Relaxed structures: Zr6PtIn

In Zr6PtIn, every Pt atom was replaced by Cu, Pd or Ag. Each began in the structure of Zr6PtIn, and the atoms and the lattice relaxed within its symmetry.

Zr6PtIn (Pm-3), relaxed in LDA (GPAW):
{"group": "Pm-3", "cell": {"a": 5.41}, "sites": [["In", "1b", 0.5, 0.5, 0.5], ["Pt", "1a", 0, 0, 0], ["Zr", "6f", 0, 0.5, 0.2433]]}

Zr6PtIn (Pm-3), relaxed in SCAN+rVV10 (VASP):
{"group": "Pm-3", "cell": {"a": 5.5}, "sites": [["In", "1b", 0.5, 0.5, 0.5], ["Pt", "1a", 0, 0, 0], ["Zr", "6f", 0, 0.5, 0.2418]]}

Zr6PtIn (Pm-3), relaxed in r2SCAN+SOC (our DFT code):
{"group": "Pm-3", "cell": {"a": 5.532}, "sites": [["In", "1b", 0.5, 0.5, 0.5], ["Pt", "1a", 0, 0, 0], ["Zr", "6f", 0, 0.5, 0.2422]]}

Zr6PtIn (Pm-3), relaxed in HSE06 (our DFT code):
{"group": "Pm-3", "cell": {"a": 5.532}, "sites": [["In", "1b", 0.5, 0.5, 0.5], ["Pt", "1a", 0, 0, 0], ["Zr", "6f", 0, 0.5, 0.2406]]}

Zr6PtIn (Pm-3), relaxed in HSE12 (our DFT code):
{"group": "Pm-3", "cell": {"a": 5.533}, "sites": [["In", "1b", 0.5, 0.5, 0.5], ["Pt", "1a", 0, 0, 0], ["Zr", "6f", 0, 0.5, 0.24]]}

Zr6PtIn (Pm-3), relaxed in vdW-DF-cx (SIESTA):
{"group": "Pm-3", "cell": {"a": 5.487}, "sites": [["In", "1b", 0.5, 0.5, 0.5], ["Pt", "1a", 0, 0, 0], ["Zr", "6f", 0, 0.5, 0.2435]]}

Zr6CuIn (Pm-3), relaxed in PBEsol (our DFT code):
{"group": "Pm-3", "cell": {"a": 5.47}, "sites": [["Cu", "1a", 0, 0, 0], ["In", "1b", 0.5, 0.5, 0.5], ["Zr", "6f", 0, 0.5, 0.2448]]}

Zr6CuIn (Pm-3), relaxed in LDA (GPAW):
{"group": "Pm-3", "cell": {"a": 5.405}, "sites": [["Cu", "1a", 0, 0, 0], ["In", "1b", 0.5, 0.5, 0.5], ["Zr", "6f", 0, 0.5, 0.2446]]}

Zr6CuIn (Pm-3), relaxed in SCAN+rVV10 (VASP):
{"group": "Pm-3", "cell": {"a": 5.511}, "sites": [["Cu", "1a", 0, 0, 0], ["In", "1b", 0.5, 0.5, 0.5], ["Zr", "6f", 0, 0.5, 0.2446]]}

Zr6CuIn (Pm-3), relaxed in r2SCAN+SOC (our DFT code):
{"group": "Pm-3", "cell": {"a": 5.536}, "sites": [["Cu", "1a", 0, 0, 0], ["In", "1b", 0.5, 0.5, 0.5], ["Zr", "6f", 0, 0.5, 0.2444]]}

Zr6CuIn (Pm-3), relaxed in HSE06 (our DFT code):
{"group": "Pm-3", "cell": {"a": 5.544}, "sites": [["Cu", "1a", 0, 0, 0], ["In", "1b", 0.5, 0.5, 0.5], ["Zr", "6f", 0, 0.5, 0.2447]]}

Zr6CuIn (Pm-3), relaxed in HSE12 (our DFT code):
{"group": "Pm-3", "cell": {"a": 5.549}, "sites": [["Cu", "1a", 0, 0, 0], ["In", "1b", 0.5, 0.5, 0.5], ["Zr", "6f", 0, 0.5, 0.2444]]}

Zr6CuIn (Pm-3), relaxed in vdW-DF-cx (SIESTA):
{"group": "Pm-3", "cell": {"a": 5.487}, "sites": [["Cu", "1a", 0, 0, 0], ["In", "1b", 0.5, 0.5, 0.5], ["Zr", "6f", 0, 0.5, 0.2447]]}

Zr6PdIn (Pm-3), relaxed in LDA (GPAW):
{"group": "Pm-3", "cell": {"a": 5.422}, "sites": [["In", "1b", 0.5, 0.5, 0.5], ["Pd", "1a", 0, 0, 0], ["Zr", "6f", 0, 0.5, 0.2447]]}

Zr6PdIn (Pm-3), relaxed in SCAN+rVV10 (VASP):
{"group": "Pm-3", "cell": {"a": 5.523}, "sites": [["In", "1b", 0.5, 0.5, 0.5], ["Pd", "1a", 0, 0, 0], ["Zr", "6f", 0, 0.5, 0.2439]]}

Zr6PdIn (Pm-3), relaxed in HSE12 (our DFT code):
{"group": "Pm-3", "cell": {"a": 5.554}, "sites": [["In", "1b", 0.5, 0.5, 0.5], ["Pd", "1a", 0, 0, 0], ["Zr", "6f", 0, 0.5, 0.2423]]}

Zr6PdIn (Pm-3), relaxed in vdW-DF-cx (SIESTA):
{"group": "Pm-3", "cell": {"a": 5.5}, "sites": [["In", "1b", 0.5, 0.5, 0.5], ["Pd", "1a", 0, 0, 0], ["Zr", "6f", 0, 0.5, 0.245]]}

Zr6AgIn (Pm-3), relaxed in LDA (GPAW):
{"group": "Pm-3", "cell": {"a": 5.455}, "sites": [["Ag", "1a", 0, 0, 0], ["In", "1b", 0.5, 0.5, 0.5], ["Zr", "6f", 0, 0.5, 0.247]]}

Zr6AgIn (Pm-3), relaxed in SCAN+rVV10 (VASP):
{"group": "Pm-3", "cell": {"a": 5.558}, "sites": [["Ag", "1a", 0, 0, 0], ["In", "1b", 0.5, 0.5, 0.5], ["Zr", "6f", 0, 0.5, 0.2465]]}

Zr6AgIn (Pm-3), relaxed in r2SCAN+SOC (our DFT code):
{"group": "Pm-3", "cell": {"a": 5.587}, "sites": [["Ag", "1a", 0, 0, 0], ["In", "1b", 0.5, 0.5, 0.5], ["Zr", "6f", 0, 0.5, 0.2468]]}

Zr6AgIn (Pm-3), relaxed in HSE12 (our DFT code):
{"group": "Pm-3", "cell": {"a": 5.595}, "sites": [["Ag", "1a", 0, 0, 0], ["In", "1b", 0.5, 0.5, 0.5], ["Zr", "6f", 0, 0.5, 0.246]]}

Zr6AgIn (Pm-3), relaxed in vdW-DF-cx (SIESTA):
{"group": "Pm-3", "cell": {"a": 5.539}, "sites": [["Ag", "1a", 0, 0, 0], ["In", "1b", 0.5, 0.5, 0.5], ["Zr", "6f", 0, 0.5, 0.2471]]}
